Relaxed structures: SnGeO4

In SnGeO4, every Sn atom was replaced by Si, Ti or Hf. Each began in the structure of SnGeO4, and the atoms and the lattice relaxed within its symmetry.

SiGeO4 (P-421m), relaxed in PBEsol (GPAW):
{"group": "P-42_1m", "cell": {"a": 4.319, "c": 5.596}, "sites": [["Ge", "2c", 0, 0.5, 0.629], ["O", "4e", 0.1895, 0.6895, 0.3635], ["O", "4e", 0.1982, 0.6982, 0.8864], ["Si", "2c", 0, 0.5, 0.1207]]}

TiGeO4 (P-421m), held on the lattice of SnGeO4, relaxed in PBEsol (GPAW):
{"group": "P-42_1m", "cell": {"a": 4.597, "c": 6.11}, "sites": [["Ge", "2c", 0, 0.5, 0.6225], ["O", "4e", 0.1896, 0.6896, 0.8682], ["O", "4e", 0.1946, 0.6946, 0.3786], ["Ti", "2c", 0, 0.5, 0.1261]]}
